Relaxed structures: In2Ga3Sb5

Biaxial strain was applied to In2Ga3Sb5 in the (001) plane. Positive strain is tensile. The atoms and the rest of the lattice relaxed, so that the only stress is the imposed one.

In2Ga3Sb5 (I-4m2), +0.8% biaxial strain in the (001) plane, relaxed in PBEsol (Quantum ESPRESSO):
{"group": "I-4m2", "cell": {"a": 4.47, "c": 31.087}, "sites": [["Ga", "2a", 0, 0, 0], ["Ga", "4e", 0, 0, 0.4051], ["In", "4e", 0, 0, 0.1962], ["Sb", "2c", 0, 0.5, 0.25], ["Sb", "4f", 0, 0.5, 0.0474], ["Sb", "4f", 0, 0.5, 0.642]]}

In2Ga3Sb5 (I-4m2), +1.6% biaxial strain in the (001) plane, relaxed in PBEsol (Quantum ESPRESSO):
{"group": "I-4m2", "cell": {"a": 4.506, "c": 30.831}, "sites": [["Ga", "2b", 0, 0, 0.5], ["Ga", "4e", 0, 0, 0.0948], ["In", "4e", 0, 0, 0.3039], ["Sb", "2d", 0, 0.5, 0.75], ["Sb", "4f", 0, 0.5, 0.142], ["Sb", "4f", 0, 0.5, 0.5474]]}

In2Ga3Sb5 (I-4m2), +2.4% biaxial strain in the (001) plane, relaxed in PBEsol (Quantum ESPRESSO):
{"group": "I-4m2", "cell": {"a": 4.541, "c": 30.56}, "sites": [["Ga", "2a", 0, 0, 0], ["Ga", "4e", 0, 0, 0.4052], ["In", "4e", 0, 0, 0.1961], ["Sb", "2c", 0, 0.5, 0.25], ["Sb", "4f", 0, 0.5, 0.0474], ["Sb", "4f", 0, 0.5, 0.642]]}

In2Ga3Sb5 (I-4m2), +2.4% biaxial strain in the (001) plane, other dimensions held, relaxed in PBEsol (Quantum ESPRESSO):
{"group": "I-4m2", "cell": {"a": 4.541, "c": 31.341}, "sites": [["Ga", "2b", 0, 0, 0.5], ["Ga", "4e", 0, 0, 0.0949], ["In", "4e", 0, 0, 0.3038], ["Sb", "2d", 0, 0.5, 0.75], ["Sb", "4f", 0, 0.5, 0.1422], ["Sb", "4f", 0, 0.5, 0.5474]]}
